Relaxed structures: NiCu7

Biaxial strain was applied to NiCu7 in the (001) plane. Positive strain is tensile. Indices refer to the conventional cell of the ordered crystal (C2/m). On the cubic axes of the simpler crystal in which Ni and Cu aren't told apart, (001) is of the type {111}. The atoms and the rest of the lattice relaxed, so that the only stress is the imposed one.

NiCu7 (C2/m), -1.2% biaxial strain in the (001) plane, relaxed in PBEsol (GPAW):
{"group": "C2/m", "cell": {"a": 8.607, "b": 4.983, "c": 4.377, "beta": 108.93}, "sites": [["Cu", "2c", 0, 0, 0.5], ["Cu", "4f", 0.25, 0.25, 0.5], ["Cu", "4g", 0, 0.2516, 0], ["Cu", "4i", 0.2489, 0.5, 0.9968], ["Ni", "2d", 0, 0.5, 0.5]]}

NiCu7 (C2/m), +1.2% biaxial strain in the (001) plane, relaxed in PBEsol (GPAW):
{"group": "C2/m", "cell": {"a": 8.817, "b": 5.104, "c": 4.321, "beta": 109.62}, "sites": [["Cu", "2c", 0, 0, 0.5], ["Cu", "4f", 0.25, 0.25, 0.5], ["Cu", "4g", 0, 0.2521, 0], ["Cu", "4i", 0.2489, 0.5, 0.9972], ["Ni", "2d", 0, 0.5, 0.5]]}

NiCu7 (C2/m), +2.4% biaxial strain in the (001) plane, relaxed in PBEsol (GPAW):
{"group": "C2/m", "cell": {"a": 8.921, "b": 5.164, "c": 4.292, "beta": 109.99}, "sites": [["Cu", "2c", 0, 0, 0.5], ["Cu", "4f", 0.25, 0.25, 0.5], ["Cu", "4g", 0, 0.2525, 0], ["Cu", "4i", 0.2488, 0.5, 0.9973], ["Ni", "2d", 0, 0.5, 0.5]]}

NiCu7 (C2/m), +2.4% biaxial strain in the (001) plane, other dimensions held, relaxed in PBEsol (GPAW):
{"group": "C2/m", "cell": {"a": 8.921, "b": 5.164, "c": 4.361, "beta": 109.7}, "sites": [["Cu", "2c", 0, 0, 0.5], ["Cu", "4f", 0.25, 0.25, 0.5], ["Cu", "4g", 0, 0.2525, 0], ["Cu", "4i", 0.2487, 0.5, 0.9968], ["Ni", "2d", 0, 0.5, 0.5]]}
